Crystal record: Y2Mg3Cd5 (Amm2)

Y2Mg3Cd5 was built from LaCd4 (Cmcm; itself made from LaZn4 by substitution) by replacing 37.5% of the Cd by Mg in an ordered pattern, then replacing La by Y.

Structure relaxed by r2SCAN in the program VASP. Relaxed separately: PBEsol (VASP) and the machine-learned potential PET-OMat-S.

Computing times, on virtual CPUs of a shared AMD EPYC server
Method | k-points | One run
r2SCAN (VASP) | 6×5×6 | not given
r2SCAN (GPAW) | 6×5×6 | 6.5 min on 8 CPUs
PBEsol (VASP) | 6×5×6 | not given
MS2 (GPAW) | 6×5×6 | 6.1 min on 8 CPUs
PET-OMat-S | n/a | under 1 s on 1 CPU
One run is the wall time to compute the 10-atom cell from scratch, at fixed geometry with those k-points, plus any analysis of its bands, orbitals and charges, which differs between methods.

A machine-learned potential finds that this structure, once disturbed, distorts and gains at least 89 meV per atom. The density of states is a broadened average over interpolated bands, and can be 20% or more from the value at the Fermi level itself.

Property | Method and value
Formation energy (eV/atom) | r2SCAN gives −0.121, PBEsol gives −0.096, PET-OMat-S gives −0.077
Volume per atom (Å³) | r2SCAN gives 24.23, PBEsol gives 23.70, PET-OMat-S gives 24.84
Density of states at E_F (states/eV per atom) | r2SCAN gives 0.49, PBEsol gives 0.54

It has no band gap in r2SCAN, and the states at the Fermi level are mainly Y d and Cd p. Local-orbital rev-vdW-DF2 in the program CP2K has no result, as it failed a test of convergence.

At 0 K, PET-OMat-S finds it unstable, with imaginary vibration at the zone centre (down to 35i cm⁻¹).

The crystal is orthorhombic (Amm2). Its primitive cell in JSON:
{"lattice_angstrom": [[-4.9667, 0.0, 4.9667], [4.4435, 0.0, 4.4435], [2.4834, 5.4884, -2.4834]], "species": ["Cd", "Cd", "Cd", "Cd", "Cd", "Mg", "Mg", "Mg", "Y", "Y"], "fractional": [[0.7959, 0.0008, 0.9999], [0.204, 0.4992, 0.9999], [0.204, 0.0008, 0.9999], [0.7959, 0.4992, 0.9999], [0.1741, 0.25, 0.3483], [0.8326, 0.75, 0.6653], [0.4148, 0.25, 0.8296], [0.5818, 0.75, 0.1636], [0.7324, 0.25, 0.4647], [0.2644, 0.75, 0.5288]]}